Magnetic moments of Mg2MnNi (P63cm)

The starting structure is that of Mg3Pd (P63cm), with the Mg on one of its sites replaced by Mn, and Pd replaced by Ni.

VASP relaxed the atoms and the lattice in PBE, with PBE PAW potentials (Mg, Mn_pv, Ni_pv), a 520 eV cutoff, Gaussian smearing of 0.1 eV and 4×4×4 k-points along the computed cell's own vectors. The spins are collinear and spin–orbit coupling is left out, so no moment has an orbital part. An atom's moment is the part within a sphere round it, so the atoms' moments needn't add up to the cell's. In a test, such moments on V to Ni lay typically 0.2 to 0.4 μB from measured ordered moments.

Computing times, on virtual CPUs of a shared Intel Xeon server
Method | k-points | Work | Runs | Total CPU time
PBE (VASP) | 4×4×4 | 1 cell of 24 atoms, relaxed | 4 | 3 h
A total includes any relaxation, mostly from another method's geometry, and further runs for band edges, spin states, other properties or references, whose cells and meshes can differ.

The PBE formation energy is against the pure elements, each relaxed by the same method, and has no fitted corrections. In a test on known compounds, such values lay typically 0.05 eV per atom from measured enthalpies, and over 0.18 in one case of ten.

The crystal is hexagonal, P63cm (No. 185), with a = 7.650 Å, c = 7.710 Å. These and the sites are of the conventional cell, and the computed one has 24 atoms.

Element | Site | Position | Spin moment in PBE (μB)
Mg | 2a | 0, 0, 0.4818 | −0.04
Mg | 4b | 1/3, 2/3, 0.1371 | −0.02
Mg | 6c | 0, 0.3819, 0.3950 | −0.03
Mn | 6c | 0, 0.7341, 0.2337 | 3.52
Ni | 6c | 0, 0.3156, 0.0633 | 0.40

Net spin moment of the 24-atom cell: PBE gives 22.82 μB
Formation energy: PBE gives 0.037 eV/atom
Volume: PBE gives 16.28 Å³ per atom

In PBE the state given has parallel spins, and no gap or one of under 0.1 eV. Its spins started with sizes of 4 μB on Mn and 1.5 μB on Ni. The crystal was first relaxed from a start with parallel spins, and two other patterns of signs were then tried at that geometry. Both ended with much the same moments as the first. An order that wasn't tried may lie lower. The relaxation kept the symmetry of the atoms and their starting spins. Any distortions of under 0.02 Å were then averaged out.

As the formation energy is positive, the crystal is unstable against its elements in this method.